Computed properties of ZrMo2Se8 (C2/m)

ZrMo2Se8 was modelled from ZrMo2O8 (C2/m) by replacing O by Se.

VASP relaxed the cell in r2SCAN+D3(BJ), with PBE PAW potentials (Se, Zr_sv, Mo_sv), a 520 eV cutoff, Gaussian smearing of 0.1 eV. That geometry also served for HLE17 (VASP). A copy was also relaxed with rev-vdW-DF2 (VASP).

Computing times, on virtual CPUs of a shared Intel Xeon server
Method | k-points | One run
r2SCAN+D3(BJ) (VASP) | 5×5×5 | not given
r2SCAN+D3(BJ) (GPAW) | 5×5×5 | 11 min on 8 CPUs
rev-vdW-DF2 (VASP) | 5×5×5 | not given
HLE17 (VASP) | 5×5×5 | not given
r2SCAN (VASP) | 5×5×5 | not given
HSEsol (VASP) | 3×3×3 | not given
HSE06+D3(BJ) (VASP) | 3×3×3 | not given
PBEsol+DMFT (w2dynamics) | 6×6×6 | not given
One run is the wall time to compute the 11-atom cell from scratch, at fixed geometry with those k-points, plus any analysis of its bands, orbitals and charges, which differs between methods. DMFT's k-points and times are for primitive cells, which can have fewer atoms, and one run covers its bands and all the iterations of its loop.

A machine-learned potential finds that this structure, once disturbed, distorts and gains at least 79 meV per atom. HLE17 is the meta-GGA TPSS with its exchange raised by a quarter and its correlation halved, for band gaps. The density of states is a broadened average over interpolated bands, and can be 20% or more from the value at the Fermi level itself.

The crystal is monoclinic (C2/m). Its primitive cell in fractional coordinates:
a, b, c = 6.714, 6.714, 6.751 Å; α, β, γ = 98.9°, 98.9°, 69.49°
Se 0.1549 0.1549 0.3334
Se 0.8451 0.8451 0.6666
Se 0.3948 0.3948 0.697
Se 0.6052 0.6052 0.303
Se 0.895 0.3888 0.8732
Se 0.105 0.6112 0.1268
Se 0.6112 0.105 0.1268
Se 0.3888 0.895 0.8732
Zr 0 0 0
Mo 0.3904 0.3904 0.3435
Mo 0.6096 0.6096 0.6565

Formation energy (eV/atom): r2SCAN+D3(BJ) gives −0.452, rev-vdW-DF2 gives −0.351
Volume per atom (Å³): r2SCAN+D3(BJ) gives 25.45, rev-vdW-DF2 gives 25.48
Density of states within 0.4 eV of E_F (states/eV per atom): r2SCAN+D3(BJ) gives 0.51, rev-vdW-DF2 gives 0.59, HLE17 gives 0.57

It has no band gap in r2SCAN+D3(BJ), and the states at the Fermi level are mainly Se p and Mo d. Dynamical mean-field theory (PBEsol+DMFT in w2dynamics; U = 3.2 eV and J = 0.53 eV on Mo d; a static U of 3 eV on Se p) describes the paramagnet at 600 K. Such results depend on U and J, and some true Mott insulators stay metals. The paramagnet is a Fermi liquid. It has a mass enhancement of 1.1 and no large unscreened d moment.